Computed properties of SrRhNiBiSb (P4/nmm)

This crystal was modelled from SrRhNiSb2 (P4/nmm) by making a 1 + 1 superlattice of Sb and Bi (110) planes (on the ordered crystal's own axes).

How was it computed?
Structure relaxed by r2SCAN in the program VASP. Also run on that structure: the hybrid HSE06 (VASP). Relaxed separately: PBEsol (VASP) and the machine-learned potential SevenNet-l3i5.

Computing times, on virtual CPUs of a shared Intel Xeon server
Method | k-points | One run
r2SCAN (VASP) | 8×8×3 | not given
r2SCAN (GPAW) | 8×8×3 | 4.8 min on 8 CPUs
PBEsol (VASP) | 8×8×3 | not given
TPSS (VASP) | 8×8×3 | not given
mBEEF (VASP) | 8×8×3 | not given
HSE06 (VASP) | 8×8×4 | not given
SevenNet-l3i5 | n/a | under 1 s on 1 CPU
PBEsol+DMFT (w2dynamics) | 8×8×4 | not given
One run is the wall time to compute the 10-atom cell from scratch, at fixed geometry with those k-points, plus any analysis of its bands, orbitals and charges, which differs between methods. HSE06 (VASP) takes its exact exchange from every second k-point along each axis. DMFT's k-points and times are for primitive cells, which can have fewer atoms, and one run covers its bands and all the iterations of its loop.

The properties listed below are for a state with no moment on Ni. HSE06 tends to make a metal's bands too wide and its moments too large, so a GGA is often nearer to measurement. The density of states is a broadened average over interpolated bands, and can be 20% or more from the value at the Fermi level itself.

Where are the atoms?
The crystal is tetragonal, P4/nmm (No. 129, origin choice 1), with a = 4.617 Å, c = 10.428 Å. Its sites are Ni 2c (1/2, 0, 0.3671); Sr 2c (0, 1/2, 0.2407); Rh 2a (0, 0, 0); Bi 2b (0, 0, 1/2); Sb 2c (1/2, 0, 0.1274).

What is known of its stability?
At 0 K, SevenNet-l3i5 finds no imaginary vibration in a supercell of 40 atoms.

What does the calculation predict?
Property | r2SCAN | HSE06 | PBEsol | SevenNet-l3i5
Formation energy (eV/atom) | −0.573 | n/a | −0.537 | −0.536
Volume per atom (Å³) | 22.22 | n/a | 21.69 | 22.76
Bulk modulus (GPa) | n/a | n/a | n/a | 72
Density of states within 0.4 eV of E_F (states/eV per atom) | 0.62 | 0.48 | 0.64 | n/a

It has no band gap in r2SCAN, and the states at the Fermi level are mainly Rh d and Ni d. It has none in HSE06 either. Dynamical mean-field theory (PBEsol+DMFT in w2dynamics; U = 8.5 eV and J = 0.93 eV on Ni d; U = 4.5 eV and J = 0.67 eV on Rh d; a static U of 2 eV on Sb p) describes the paramagnet at 600 K. Such results depend on U and J, and some true Mott insulators stay metals. The paramagnet is a Fermi liquid. It has a mass enhancement of 1.2 and no large unscreened d moment.